Computed properties of ZrV3N4 (Pm-3m)

ZrV3N4 was derived from HfN (Fm-3m) by replacing 25% of the Hf by Zr in an ordered pattern, then replacing Hf by V.

Method
PBEsol: plane-wave DFT, gave the structure
MACE-MPA-0: machine-learned potential, relaxed for itself
r2SCAN: meta-GGA DFT, relaxed for itself

Computing times, on virtual CPUs of a shared Intel Xeon (Granite Rapids) server
Method | k-points | One run
PBEsol | 9×9×9 | 22 s on 1 CPU
r2SCAN | 9×9×9 | 11 s on 1 CPU
MACE-MPA-0 | n/a | under 1 s on 1 CPU
One run is the wall time to compute the 8-atom cell from scratch, at fixed geometry with those k-points, plus any analysis of its bands, orbitals and charges, which differs between methods.

A machine-learned potential finds that this structure, once disturbed, distorts and gains at least 16 meV per atom. PBEsol: This metal's phonons change too much with the k-mesh or smearing to give. The density of states is a broadened average over interpolated bands, and can be 20% or more from the value at the Fermi level itself.

Properties
Formation energy (eV/atom): PBEsol gives −1.218, MACE-MPA-0 gives −1.106, r2SCAN gives −1.224
Volume per atom (Å³): PBEsol gives 9.44, MACE-MPA-0 gives 9.73, r2SCAN gives 9.65
Bulk modulus (GPa): PBEsol gives 308, MACE-MPA-0 gives 237, r2SCAN gives 301
Density of states at E_F (states/eV per atom): PBEsol gives 0.83, r2SCAN gives 0.82
Shear modulus (GPa): PBEsol gives 173, MACE-MPA-0 gives 90, r2SCAN gives 173
Debye temperature from elasticity (K): PBEsol gives 803, MACE-MPA-0 gives 587, r2SCAN gives 805

It has no band gap in PBEsol, and the states at the Fermi level are mainly V d.

Stability
At 0 K, PBEsol finds it unstable, with imaginary vibration at the zone centre (down to 183i cm⁻¹).

Structure
data_ZrV3N4
_symmetry_space_group_name_H-M 'Pm-3m'
_symmetry_Int_Tables_number 221
_cell_length_a 4.227
_cell_length_b 4.227
_cell_length_c 4.227
_cell_angle_alpha 90
_cell_angle_beta 90
_cell_angle_gamma 90
loop_
_atom_site_label
_atom_site_fract_x
_atom_site_fract_y
_atom_site_fract_z
N1 0.5 0.5 0.5
N2 0 0 0.5
Zr1 0 0 0
V1 0 0.5 0.5